Computed properties of Sc4Rh2CuZn (R-3m)

The starting structure is a calculated one from the Alexandria database (agm004797989).

Method
The geometry is from r2SCAN (our DFT code, 500 eV cutoff) under symmetry constraints. Single-point runs followed with the hybrid HSE06 (our DFT code). Values from PBEsol (our DFT code) and the machine-learned potential MACE-MPA-0 follow a separate relaxation.

Computing times, on virtual CPUs of a shared AMD EPYC server
Method | k-points | One run
r2SCAN (our DFT code) | 9×9×9 | 57 s on 1 CPU
r2SCAN (VASP) | 9×9×9 | not given
PBEsol (our DFT code) | 9×9×9 | 43 s on 1 CPU
r2SCAN+rVV10 (our DFT code) | 9×9×9 | 54 s on 1 CPU
HSE06 (our DFT code) | 9×9×9 | 42 s on 16 CPUs
MACE-MPA-0 | n/a | under 1 s on 1 CPU
One run is the wall time to compute the 8-atom cell from scratch, at fixed geometry with those k-points, plus any analysis of its bands, orbitals and charges, which differs between methods.

HSE06 tends to make a metal's bands too wide and its moments too large, so a GGA is often nearer to measurement. The density of states is a broadened average over interpolated bands, and can be 20% or more from the value at the Fermi level itself.

Structure
{"space_group": "R-3m (No. 166, hexagonal axes)", "abc_angstrom": [4.592, 4.592, 22.495], "angles": [90, 90, 120], "sites": [["Sc", "6c", 0, 0, 0.1232], ["Sc", "6c", 0, 0, 0.3734], ["Cu", "3a", 0, 0, 0], ["Zn", "3b", 0, 0, 0.5], ["Rh", "6c", 0, 0, 0.2496]]}

Properties
Property | r2SCAN | HSE06 | PBEsol | MACE-MPA-0
Formation energy (eV/atom) | −0.695 | n/a | −0.638 | −0.662
Volume per atom (Å³) | 17.11 | n/a | 16.71 | 17.33
Bulk modulus (GPa) | n/a | n/a | 120 | 98
Density of states at E_F (states/eV per atom) | 0.61 | 0.54 | 0.63 | n/a
Shear modulus (GPa) | n/a | n/a | 41 | 38
Debye temperature from elasticity (K) | n/a | n/a | 333 | 318
Highest phonon at Γ (cm⁻¹) | n/a | n/a | 253 | 195

It has no band gap in r2SCAN. It has none in HSE06 either.

Stability
At 0 K, PBEsol finds no imaginary vibration at the zone centre.